Computed properties of Zr2CoNiSi4 (Pm)

The starting structure is that of NiSi (Pnma), with 1/2 of the Ni replaced by Zr and 1/4 of the Ni replaced by Co in one ordered arrangement.

Method
We optimised the atoms and lattice with plane-wave PBEsol in VASP, keeping the symmetry. We then ran r2SCAN (Quantum ESPRESSO) on the result. For comparison we relaxed it with the machine-learned potential PET-OMat-S.

Computing times, on virtual CPUs of a shared server
Method | k-points | One run
PBEsol (VASP) | 6×9×7 | not given
r2SCAN (Quantum ESPRESSO) | 6×9×7 | 4.9 min on 16 CPUs
PET-OMat-S | n/a | under 1 s on 1 CPU
One run is the wall time to compute the 8-atom cell from scratch, at fixed geometry with those k-points, plus any analysis of its bands, orbitals and charges, which differs between methods.

The density of states is a broadened average over interpolated bands, and can be 20% or more from the value at the Fermi level itself. The properties listed below are for a state with no moment on Co or Ni. The k-mesh alone can make changes of about 3% in the density of states, so its trend here is hardly resolved.

Structure
The crystal is monoclinic (Pm). Its primitive cell in extended XYZ format, in Å:
8
Lattice="6.1075 0 -0.1056 0 3.692 0 -0.1093 0 5.1851" pbc="T T T"
Si 5.137 1.846 2.952
Si 0.874 0 2.067
Si 1.314 1.846 4.259
Si 4.697 0 0.891
Co 5.984 1.846 0.786
Ni -0.027 0 4.247
Zr 3.188 0 3.764
Zr 2.824 1.846 1.354

Properties
Formation energy (eV/atom): PBEsol gives −0.620, PET-OMat-S gives −0.535
Bulk modulus (GPa): PET-OMat-S gives 129
Density of states within 0.4 eV of E_F (states/eV per atom): PBEsol gives 0.40, r2SCAN gives 0.36

Stability
At 0 K, PET-OMat-S finds no imaginary vibration in a supercell of 64 atoms.